Relaxed structures: Hf3Ta4TiSi4

Biaxial strain was applied to Hf3Ta4TiSi4 in the (001) plane. Positive strain is tensile. Indices refer to the conventional cell of the ordered crystal (Amm2). On the tetragonal axes of the simpler crystal in which Hf, Ta and Ti aren't told apart, (001) is of the type {110}. The atoms and the rest of the lattice relaxed, so that the only stress is the imposed one.

Hf3Ta4TiSi4 (Amm2), relaxed in HSE06:
{"group": "Amm2", "cell": {"a": 5.123, "b": 8.861, "c": 8.884}, "sites": [["Hf", "2a", 0, 0, 0.3464], ["Hf", "4d", 0, 0.1597, 0.0001], ["Si", "8f", 0.2573, 0.2469, 0.7486], ["Ta", "2b", 0.5, 0, 0.1594], ["Ta", "2b", 0.5, 0, 0.8387], ["Ta", "4e", 0.5, 0.1587, 0.4988], ["Ti", "2a", 0, 0, 0.6634]]}

Hf3Ta4TiSi4 (Amm2), -2% biaxial strain in the (001) plane, relaxed in r2SCAN:
{"group": "Amm2", "cell": {"a": 5.016, "b": 8.676, "c": 8.986}, "sites": [["Hf", "2a", 0, 0, 0.3476], ["Hf", "4d", 0, 0.1601, 0.0003], ["Si", "8f", 0.2551, 0.2468, 0.7485], ["Ta", "2b", 0.5, 0, 0.1587], ["Ta", "2b", 0.5, 0, 0.8407], ["Ta", "4e", 0.5, 0.1604, 0.4987], ["Ti", "2a", 0, 0, 0.661]]}

Hf3Ta4TiSi4 (Amm2), -2% biaxial strain in the (001) plane, relaxed in PBEsol:
{"group": "Amm2", "cell": {"a": 4.995, "b": 8.619, "c": 8.941}, "sites": [["Hf", "2a", 0, 0, 0.3484], ["Hf", "4d", 0, 0.1598, 0.0002], ["Si", "8f", 0.2541, 0.2466, 0.7484], ["Ta", "2b", 0.5, 0, 0.1588], ["Ta", "2b", 0.5, 0, 0.8411], ["Ta", "4e", 0.5, 0.1606, 0.4986], ["Ti", "2a", 0, 0, 0.6607]]}

Hf3Ta4TiSi4 (Amm2), -2% biaxial strain in the (001) plane, relaxed in HSE06:
{"group": "Amm2", "cell": {"a": 5.02, "b": 8.684, "c": 8.986}, "sites": [["Hf", "2a", 0, 0, 0.3476], ["Hf", "4d", 0, 0.1604, 0.0004], ["Si", "8f", 0.2553, 0.2466, 0.7485], ["Ta", "2b", 0.5, 0, 0.1586], ["Ta", "2b", 0.5, 0, 0.8402], ["Ta", "4e", 0.5, 0.1602, 0.4988], ["Ti", "2a", 0, 0, 0.6614]]}

Hf3Ta4TiSi4 (Amm2), -1% biaxial strain in the (001) plane, relaxed in r2SCAN:
{"group": "Amm2", "cell": {"a": 5.067, "b": 8.765, "c": 8.932}, "sites": [["Hf", "2a", 0, 0, 0.347], ["Hf", "4d", 0, 0.1597, 0.0002], ["Si", "8f", 0.256, 0.2469, 0.7486], ["Ta", "2b", 0.5, 0, 0.1592], ["Ta", "2b", 0.5, 0, 0.8399], ["Ta", "4e", 0.5, 0.1597, 0.4987], ["Ti", "2a", 0, 0, 0.662]]}

Hf3Ta4TiSi4 (Amm2), -1% biaxial strain in the (001) plane, relaxed in PBEsol:
{"group": "Amm2", "cell": {"a": 5.046, "b": 8.707, "c": 8.886}, "sites": [["Hf", "2a", 0, 0, 0.3477], ["Hf", "4d", 0, 0.1594, 0.0001], ["Si", "8f", 0.255, 0.2467, 0.7484], ["Ta", "2b", 0.5, 0, 0.1594], ["Ta", "2b", 0.5, 0, 0.8402], ["Ta", "4e", 0.5, 0.1598, 0.4986], ["Ti", "2a", 0, 0, 0.6616]]}

Hf3Ta4TiSi4 (Amm2), -1% biaxial strain in the (001) plane, relaxed in HSE06:
{"group": "Amm2", "cell": {"a": 5.072, "b": 8.772, "c": 8.934}, "sites": [["Hf", "2a", 0, 0, 0.347], ["Hf", "4d", 0, 0.16, 0.0002], ["Si", "8f", 0.2563, 0.2468, 0.7485], ["Ta", "2b", 0.5, 0, 0.159], ["Ta", "2b", 0.5, 0, 0.8394], ["Ta", "4e", 0.5, 0.1595, 0.4988], ["Ti", "2a", 0, 0, 0.6624]]}

Hf3Ta4TiSi4 (Amm2), +1% biaxial strain in the (001) plane, relaxed in r2SCAN:
{"group": "Amm2", "cell": {"a": 5.17, "b": 8.942, "c": 8.832}, "sites": [["Hf", "2a", 0, 0, 0.3456], ["Hf", "4d", 0, 0.1591, 0.9999], ["Si", "8f", 0.2582, 0.2473, 0.7487], ["Ta", "2b", 0.5, 0, 0.1602], ["Ta", "2b", 0.5, 0, 0.8383], ["Ta", "4e", 0.5, 0.1581, 0.4988], ["Ti", "2a", 0, 0, 0.6638]]}

Hf3Ta4TiSi4 (Amm2), +1% biaxial strain in the (001) plane, relaxed in PBEsol:
{"group": "Amm2", "cell": {"a": 5.148, "b": 8.883, "c": 8.782}, "sites": [["Hf", "2a", 0, 0, 0.3464], ["Hf", "4d", 0, 0.1586, 0.9999], ["Si", "8f", 0.2569, 0.247, 0.7485], ["Ta", "2b", 0.5, 0, 0.1605], ["Ta", "2b", 0.5, 0, 0.8385], ["Ta", "4e", 0.5, 0.1582, 0.4986], ["Ti", "2a", 0, 0, 0.6634]]}

Hf3Ta4TiSi4 (Amm2), +1% biaxial strain in the (001) plane, relaxed in HSE06:
{"group": "Amm2", "cell": {"a": 5.174, "b": 8.95, "c": 8.835}, "sites": [["Hf", "2a", 0, 0, 0.3457], ["Hf", "4d", 0, 0.1593, 0.9999], ["Si", "8f", 0.2585, 0.2471, 0.7486], ["Ta", "2b", 0.5, 0, 0.16], ["Ta", "2b", 0.5, 0, 0.838], ["Ta", "4e", 0.5, 0.1579, 0.4988], ["Ti", "2a", 0, 0, 0.6644]]}

Hf3Ta4TiSi4 (Amm2), +2% biaxial strain in the (001) plane, relaxed in r2SCAN:
{"group": "Amm2", "cell": {"a": 5.221, "b": 9.03, "c": 8.783}, "sites": [["Hf", "2a", 0, 0, 0.3449], ["Hf", "4d", 0, 0.1587, 0.9998], ["Si", "8f", 0.2595, 0.2474, 0.7487], ["Ta", "2b", 0.5, 0, 0.1607], ["Ta", "2b", 0.5, 0, 0.8376], ["Ta", "4e", 0.5, 0.1572, 0.4988], ["Ti", "2a", 0, 0, 0.6648]]}

Hf3Ta4TiSi4 (Amm2), +2% biaxial strain in the (001) plane, relaxed in PBEsol:
{"group": "Amm2", "cell": {"a": 5.199, "b": 8.97, "c": 8.732}, "sites": [["Hf", "2a", 0, 0, 0.3457], ["Hf", "4d", 0, 0.1582, 0.9997], ["Si", "8f", 0.258, 0.2472, 0.7486], ["Ta", "2b", 0.5, 0, 0.161], ["Ta", "2b", 0.5, 0, 0.8377], ["Ta", "4e", 0.5, 0.1573, 0.4986], ["Ti", "2a", 0, 0, 0.6643]]}

Hf3Ta4TiSi4 (Amm2), +2% biaxial strain in the (001) plane, relaxed in HSE06:
{"group": "Amm2", "cell": {"a": 5.225, "b": 9.038, "c": 8.787}, "sites": [["Hf", "2a", 0, 0, 0.3451], ["Hf", "4d", 0, 0.1589, 0.9997], ["Si", "8f", 0.2598, 0.2473, 0.7487], ["Ta", "2b", 0.5, 0, 0.1606], ["Ta", "2b", 0.5, 0, 0.8372], ["Ta", "4e", 0.5, 0.157, 0.4988], ["Ti", "2a", 0, 0, 0.6653]]}

Hf3Ta4TiSi4 (Amm2), +2% biaxial strain in the (001) plane, other dimensions held, relaxed in r2SCAN:
{"group": "Amm2", "cell": {"a": 5.221, "b": 9.03, "c": 8.882}, "sites": [["Hf", "2a", 0, 0, 0.345], ["Hf", "4d", 0, 0.1594, 0.9999], ["Si", "8f", 0.2594, 0.2474, 0.7487], ["Ta", "2b", 0.5, 0, 0.1601], ["Ta", "2b", 0.5, 0, 0.8382], ["Ta", "4e", 0.5, 0.1577, 0.4988], ["Ti", "2a", 0, 0, 0.6645]]}

Hf3Ta4TiSi4 (Amm2), +2% biaxial strain in the (001) plane, other dimensions held, relaxed in PBEsol:
{"group": "Amm2", "cell": {"a": 5.199, "b": 8.97, "c": 8.833}, "sites": [["Hf", "2a", 0, 0, 0.3457], ["Hf", "4d", 0, 0.159, 0.9998], ["Si", "8f", 0.258, 0.2472, 0.7486], ["Ta", "2b", 0.5, 0, 0.1605], ["Ta", "2b", 0.5, 0, 0.8384], ["Ta", "4e", 0.5, 0.1579, 0.4986], ["Ti", "2a", 0, 0, 0.6642]]}

Hf3Ta4TiSi4 (Amm2), +2% biaxial strain in the (001) plane, other dimensions held, relaxed in HSE06:
{"group": "Amm2", "cell": {"a": 5.225, "b": 9.038, "c": 8.884}, "sites": [["Hf", "2a", 0, 0, 0.3451], ["Hf", "4d", 0, 0.1596, 0.9999], ["Si", "8f", 0.2597, 0.2472, 0.7487], ["Ta", "2b", 0.5, 0, 0.1599], ["Ta", "2b", 0.5, 0, 0.8379], ["Ta", "4e", 0.5, 0.1575, 0.4988], ["Ti", "2a", 0, 0, 0.665]]}
